Relaxed structures: NaRhO2

One point defect at a time was put into strained NaRhO2: O vacancy; Na vacancy; Rh-on-Na antisite. The perfect cell has 28 atoms. Its lattice was held, and the atoms relaxed.

NaRhO2 (R-3m), under -3% of biaxial strain in the (0001) plane, relaxed in PBEsol (VASP):
{"group": "R-3m", "cell": {"a": 3.028, "c": 15.679}, "sites": [["Na", "3a", 0, 0, 0], ["O", "6c", 0, 0, 0.234], ["Rh", "3b", 0, 0, 0.5]]}

A neutral O vacancy in NaRhO2 (R-3m), under -3% of biaxial strain in the (0001) plane, 28-atom cell, relaxed in PBEsol (VASP):
{"group": "R3", "cell": {"a": 8.012, "c": 15.679}, "sites": [["Na", "3a", 0, 0, 0.712], ["Na", "9b", 0.045, 0.2379, 0.3803], ["Na", "9b", 0.1421, 0.7155, 0.7141], ["O", "3a", 0, 0, 0.4791], ["O", "9b", 0.0468, 0.2361, 0.1482], ["O", "9b", 0.0494, 0.2398, 0.6142], ["O", "9b", 0.1398, 0.714, 0.9487], ["O", "9b", 0.1452, 0.7145, 0.481], ["Rh", "3a", 0, 0, 0.216], ["Rh", "9b", 0.0457, 0.2254, 0.8812], ["Rh", "9b", 0.1439, 0.7155, 0.2138]]}

A neutral Na vacancy in NaRhO2 (R-3m), under -3% of biaxial strain in the (0001) plane, 28-atom cell, spin-polarized, relaxed in PBEsol (VASP):
{"group": "R-3", "cell": {"a": 8.012, "c": 15.679}, "sites": [["Na", "18f", 0.0564, 0.2509, 0.6665], ["O", "6c", 0, 0, 0.2339], ["O", "18f", 0.0471, 0.2375, 0.4328], ["O", "18f", 0.0494, 0.2399, 0.8972], ["Rh", "3b", 0, 0, 0.5], ["Rh", "18f", 0.0483, 0.2377, 0.1663]]}

A neutral Rh-on-Na antisite in NaRhO2 (R-3m), under -3% of biaxial strain in the (0001) plane, 28-atom cell, spin-polarized, relaxed in PBEsol (VASP):
{"group": "R-3", "cell": {"a": 8.012, "c": 15.679}, "sites": [["Na", "18f", 0.0498, 0.2424, 0.6662], ["O", "6c", 0, 0, 0.2377], ["O", "18f", 0.0448, 0.2367, 0.4326], ["O", "18f", 0.0454, 0.228, 0.8995], ["Rh", "3a", 0, 0, 0], ["Rh", "3b", 0, 0, 0.5], ["Rh", "18f", 0.0477, 0.2386, 0.1695]]}
